Relaxed structures: SrIr2Ge2

In SrIr2Ge2, one Ir atom in 10 was replaced by Ru, Ag or Pt. All runs used one cell of 25 atoms, in which the atoms and the lattice relaxed.

SrIr2Ge2 (I4/mmm), relaxed in HSE06:
{"group": "I4/mmm", "cell": {"a": 4.191, "c": 10.757}, "sites": [["Ge", "4e", 0, 0, 0.3686], ["Ir", "4d", 0, 0.5, 0.25], ["Sr", "2a", 0, 0, 0]]}

SrIr2Ge2 (I4/mmm), relaxed in HISS:
{"group": "I4/mmm", "cell": {"a": 4.178, "c": 10.692}, "sites": [["Ge", "4e", 0, 0, 0.3682], ["Ir", "4d", 0, 0.5, 0.25], ["Sr", "2a", 0, 0, 0]]}

Ru substituting for Ir in SrIr2Ge2 (I4/mmm), 1 in 10, relaxed in r2SCAN:
{"group": "I-4", "cell": {"a": 9.416, "c": 10.753}, "sites": [["Ge", "4e", 0, 0, 0.3679], ["Ge", "8g", 0.0989, 0.6974, 0.8666], ["Ge", "8g", 0.0994, 0.7004, 0.1317], ["Ir", "2c", 0, 0.5, 0.25], ["Ir", "8g", 0.1, 0.1988, 0.7499], ["Ir", "8g", 0.1012, 0.2003, 0.2499], ["Ru", "2d", 0, 0.5, 0.75], ["Sr", "2a", 0, 0, 0], ["Sr", "8g", 0.1004, 0.7002, 0.4996]]}

Ru substituting for Ir in SrIr2Ge2 (I4/mmm), 1 in 10, relaxed in PBEsol:
{"group": "I-4", "cell": {"a": 9.36, "c": 10.627}, "sites": [["Ge", "4e", 0, 0, 0.3706], ["Ge", "8g", 0.0989, 0.6974, 0.8692], ["Ge", "8g", 0.0994, 0.7004, 0.129], ["Ir", "2c", 0, 0.5, 0.25], ["Ir", "8g", 0.1001, 0.1988, 0.7499], ["Ir", "8g", 0.1012, 0.2003, 0.25], ["Ru", "2d", 0, 0.5, 0.75], ["Sr", "2a", 0, 0, 0], ["Sr", "8g", 0.1004, 0.7002, 0.4997]]}

Ru substituting for Ir in SrIr2Ge2 (I4/mmm), 1 in 10, relaxed in HSE06:
{"group": "I-4", "cell": {"a": 9.401, "c": 10.696}, "sites": [["Ge", "4e", 0, 0, 0.368], ["Ge", "8g", 0.0988, 0.6972, 0.866], ["Ge", "8g", 0.0993, 0.7004, 0.1317], ["Ir", "2c", 0, 0.5, 0.25], ["Ir", "8g", 0.1002, 0.1984, 0.7499], ["Ir", "8g", 0.1012, 0.2003, 0.25], ["Ru", "2d", 0, 0.5, 0.75], ["Sr", "2a", 0, 0, 0], ["Sr", "8g", 0.1004, 0.7001, 0.4998]]}

Ru substituting for Ir in SrIr2Ge2 (I4/mmm), 1 in 10, relaxed in HISS:
{"group": "I-4", "cell": {"a": 9.376, "c": 10.629}, "sites": [["Ge", "4e", 0, 0, 0.3677], ["Ge", "8g", 0.0988, 0.6972, 0.8653], ["Ge", "8g", 0.0992, 0.7004, 0.1322], ["Ir", "2c", 0, 0.5, 0.25], ["Ir", "8g", 0.1002, 0.1982, 0.7499], ["Ir", "8g", 0.1012, 0.2004, 0.2501], ["Ru", "2d", 0, 0.5, 0.75], ["Sr", "2a", 0, 0, 0], ["Sr", "8g", 0.1004, 0.6999, 0.4999]]}

Ag substituting for Ir in SrIr2Ge2 (I4/mmm), 1 in 10, relaxed in r2SCAN:
{"group": "I-4", "cell": {"a": 9.415, "c": 10.854}, "sites": [["Ag", "2d", 0, 0.5, 0.75], ["Ge", "4e", 0, 0, 0.3698], ["Ge", "8g", 0.1008, 0.7007, 0.1318], ["Ge", "8g", 0.1039, 0.7083, 0.8729], ["Ir", "2c", 0, 0.5, 0.25], ["Ir", "8g", 0.0992, 0.2001, 0.749], ["Ir", "8g", 0.0997, 0.2002, 0.2501], ["Sr", "2a", 0, 0, 0], ["Sr", "8g", 0.0997, 0.7002, 0.4999]]}

Ag substituting for Ir in SrIr2Ge2 (I4/mmm), 1 in 10, relaxed in PBEsol:
{"group": "I-4", "cell": {"a": 9.329, "c": 10.772}, "sites": [["Ag", "2d", 0, 0.5, 0.75], ["Ge", "4e", 0, 0, 0.3727], ["Ge", "8g", 0.1014, 0.7007, 0.1291], ["Ge", "8g", 0.1036, 0.7088, 0.8764], ["Ir", "2c", 0, 0.5, 0.25], ["Ir", "8g", 0.0988, 0.1997, 0.2502], ["Ir", "8g", 0.0992, 0.2016, 0.7487], ["Sr", "2a", 0, 0, 0], ["Sr", "8g", 0.0995, 0.7002, 0.4995]]}

Ag substituting for Ir in SrIr2Ge2 (I4/mmm), 1 in 10, relaxed in HSE06:
{"group": "I-4", "cell": {"a": 9.353, "c": 10.879}, "sites": [["Ag", "2d", 0, 0.5, 0.75], ["Ge", "4e", 0, 0, 0.3705], ["Ge", "8g", 0.1021, 0.7007, 0.1317], ["Ge", "8g", 0.1045, 0.7108, 0.8753], ["Ir", "2c", 0, 0.5, 0.25], ["Ir", "8g", 0.0982, 0.1994, 0.2502], ["Ir", "8g", 0.099, 0.2026, 0.7487], ["Sr", "2a", 0, 0, 0], ["Sr", "8g", 0.0993, 0.7003, 0.4992]]}

Ag substituting for Ir in SrIr2Ge2 (I4/mmm), 1 in 10, relaxed in HISS:
{"group": "I-4", "cell": {"a": 9.323, "c": 10.814}, "sites": [["Ag", "2d", 0, 0.5, 0.75], ["Ge", "4e", 0, 0, 0.3703], ["Ge", "8g", 0.1022, 0.7006, 0.1319], ["Ge", "8g", 0.1047, 0.7112, 0.8753], ["Ir", "2c", 0, 0.5, 0.25], ["Ir", "8g", 0.098, 0.1994, 0.2503], ["Ir", "8g", 0.0991, 0.2026, 0.7488], ["Sr", "2a", 0, 0, 0], ["Sr", "8g", 0.0993, 0.7003, 0.4992]]}

Pt substituting for Ir in SrIr2Ge2 (I4/mmm), 1 in 10, relaxed in r2SCAN:
{"group": "I-4", "cell": {"a": 9.371, "c": 10.874}, "sites": [["Ge", "4e", 0, 0, 0.3698], ["Ge", "8g", 0.101, 0.7, 0.1314], ["Ge", "8g", 0.1018, 0.7045, 0.8709], ["Ir", "2c", 0, 0.5, 0.25], ["Ir", "8g", 0.0987, 0.1997, 0.2502], ["Ir", "8g", 0.0997, 0.2013, 0.7494], ["Pt", "2d", 0, 0.5, 0.75], ["Sr", "2a", 0, 0, 0], ["Sr", "8g", 0.0996, 0.6995, 0.5004]]}

Pt substituting for Ir in SrIr2Ge2 (I4/mmm), 1 in 10, relaxed in PBEsol:
{"group": "I-4", "cell": {"a": 9.316, "c": 10.737}, "sites": [["Ge", "4e", 0, 0, 0.3724], ["Ge", "8g", 0.1009, 0.7, 0.1287], ["Ge", "8g", 0.1017, 0.7043, 0.8735], ["Ir", "2c", 0, 0.5, 0.25], ["Ir", "8g", 0.0987, 0.1997, 0.2502], ["Ir", "8g", 0.0998, 0.2012, 0.7494], ["Pt", "2d", 0, 0.5, 0.75], ["Sr", "2a", 0, 0, 0], ["Sr", "8g", 0.0997, 0.6996, 0.5003]]}

Pt substituting for Ir in SrIr2Ge2 (I4/mmm), 1 in 10, relaxed in HSE06:
{"group": "I-4", "cell": {"a": 9.35, "c": 10.821}, "sites": [["Ge", "4e", 0, 0, 0.37], ["Ge", "8g", 0.1011, 0.7, 0.1313], ["Ge", "8g", 0.102, 0.7048, 0.8712], ["Ir", "2c", 0, 0.5, 0.25], ["Ir", "8g", 0.0986, 0.1996, 0.2503], ["Ir", "8g", 0.0997, 0.2014, 0.7494], ["Pt", "2d", 0, 0.5, 0.75], ["Sr", "2a", 0, 0, 0], ["Sr", "8g", 0.0997, 0.6996, 0.5003]]}

Pt substituting for Ir in SrIr2Ge2 (I4/mmm), 1 in 10, relaxed in HISS:
{"group": "I-4", "cell": {"a": 9.321, "c": 10.755}, "sites": [["Ge", "4e", 0, 0, 0.3696], ["Ge", "8g", 0.1011, 0.7001, 0.1317], ["Ge", "8g", 0.1021, 0.7049, 0.871], ["Ir", "2c", 0, 0.5, 0.25], ["Ir", "8g", 0.0986, 0.1996, 0.2503], ["Ir", "8g", 0.0996, 0.2015, 0.7494], ["Pt", "2d", 0, 0.5, 0.75], ["Sr", "2a", 0, 0, 0], ["Sr", "8g", 0.0997, 0.6997, 0.5002]]}
